Relaxed structures: NiV2O6

In NiV2O6, one V atom in 8 (7-fold site) was replaced by Ti, Sn or W. All runs used one cell of 36 atoms, in which the atoms and the lattice relaxed.

NiV2O6 (Amm2), spin-polarized, relaxed in PBEsol:
{"group": "Amm2", "cell": {"a": 5.14, "b": 5.334, "c": 9.186}, "sites": [["Ni", "2a", 0, 0, 0.0016], ["O", "2a", 0, 0, 0.7981], ["O", "2b", 0.5, 0, 0.3181], ["O", "8f", 0.2426, 0.2269, 0.5513], ["V", "2a", 0, 0, 0.6192], ["V", "2b", 0.5, 0, 0.4893]]}

NiV2O6 (Amm2), spin-polarized, relaxed in CAM-B3LYP:
{"group": "Amm2", "cell": {"a": 5.137, "b": 5.443, "c": 9.305}, "sites": [["Ni", "2a", 0, 0, 0.0023], ["O", "2a", 0, 0, 0.7915], ["O", "2b", 0.5, 0, 0.3245], ["O", "8f", 0.2418, 0.2196, 0.5511], ["V", "2a", 0, 0, 0.6184], ["V", "2b", 0.5, 0, 0.4903]]}

Ti substituting for V (7-fold site) in NiV2O6 (Amm2), 1 in 8, spin-polarized, relaxed in PBEsol:
{"group": "Cmm2", "cell": {"a": 10.339, "b": 10.555, "c": 9.144}, "sites": [["Ni", "4c", 0.25, 0.25, 0.4903], ["Ni", "4d", 0.2496, 0, 0.9959], ["O", "2a", 0, 0, 0.6881], ["O", "2b", 0, 0.5, 0.7016], ["O", "4c", 0.25, 0.25, 0.6984], ["O", "4d", 0.2483, 0, 0.2008], ["O", "4e", 0, 0.2478, 0.1804], ["O", "8f", 0.1279, 0.1149, 0.4529], ["O", "8f", 0.1284, 0.1354, 0.9444], ["O", "8f", 0.1295, 0.3634, 0.9493], ["O", "8f", 0.1351, 0.3829, 0.4479], ["Ti", "2b", 0, 0.5, 0.524], ["V", "2a", 0, 0, 0.5165], ["V", "4c", 0.25, 0.25, 0.878], ["V", "4d", 0.2493, 0.5, 0.3805], ["V", "4e", 0, 0.2498, 0.0083]]}

Sn substituting for V (7-fold site) in NiV2O6 (Amm2), 1 in 8, spin-polarized, relaxed in PBEsol:
{"group": "Cmm2", "cell": {"a": 10.347, "b": 10.564, "c": 9.18}, "sites": [["Ni", "4c", 0.25, 0.25, 0.4872], ["Ni", "4d", 0.2498, 0, 0.9923], ["O", "2a", 0, 0, 0.6811], ["O", "2b", 0, 0.5, 0.7523], ["O", "4c", 0.25, 0.25, 0.6977], ["O", "4d", 0.2448, 0, 0.1968], ["O", "4e", 0, 0.235, 0.1784], ["O", "8f", 0.1278, 0.1159, 0.448], ["O", "8f", 0.1279, 0.1331, 0.9375], ["O", "8f", 0.1308, 0.3599, 0.956], ["O", "8f", 0.1364, 0.3838, 0.4472], ["Sn", "2b", 0, 0.5, 0.5499], ["V", "2a", 0, 0, 0.5106], ["V", "4c", 0.25, 0.25, 0.8772], ["V", "4d", 0.2457, 0, 0.3755], ["V", "4e", 0, 0.2451, 0.0074]]}

W substituting for V (7-fold site) in NiV2O6 (Amm2), 1 in 8, spin-polarized, relaxed in PBEsol:
36
Lattice="-5.1656 5.3692 -0.0005 5.1656 5.3692 0.0005 -0.0008 0 -9.1926" pbc="T T T"
Ni 0.007 5.369 -9.15
Ni 5.148 5.369 -9.148
O -1.262 1.476 -8.718
O 1.242 1.471 -8.73
O -1.251 3.898 -8.73
O 1.251 3.893 -8.719
O -1.251 6.84 -8.73
O 1.251 6.845 -8.719
O -1.262 9.263 -8.718
O 1.242 9.267 -8.73
V -0.005 2.684 -8.1
V -0.005 8.054 -8.1
O -0.005 2.684 -6.455
O -0.005 8.054 -6.455
O -2.59 5.369 -6.444
O 2.576 5.369 -6.234
W -2.589 5.369 -4.746
V 2.576 5.369 -4.664
Ni -0.006 2.684 -4.566
Ni -0.006 8.054 -4.566
O -3.93 4.148 -4.163
O -1.248 4.148 -4.164
O -3.93 6.59 -4.163
O -1.248 6.59 -4.164
O 1.252 4.143 -4.1
O 3.901 4.143 -4.1
O 1.252 6.596 -4.1
O 3.901 6.596 -4.1
V 0.076 5.369 -3.47
V 5.077 5.369 -3.469
O 0.021 5.369 -1.836
O 5.132 5.369 -1.835
O -2.586 2.695 -1.668
O -2.586 8.043 -1.668
V -2.587 2.693 -0.091
V -2.587 8.045 -0.091
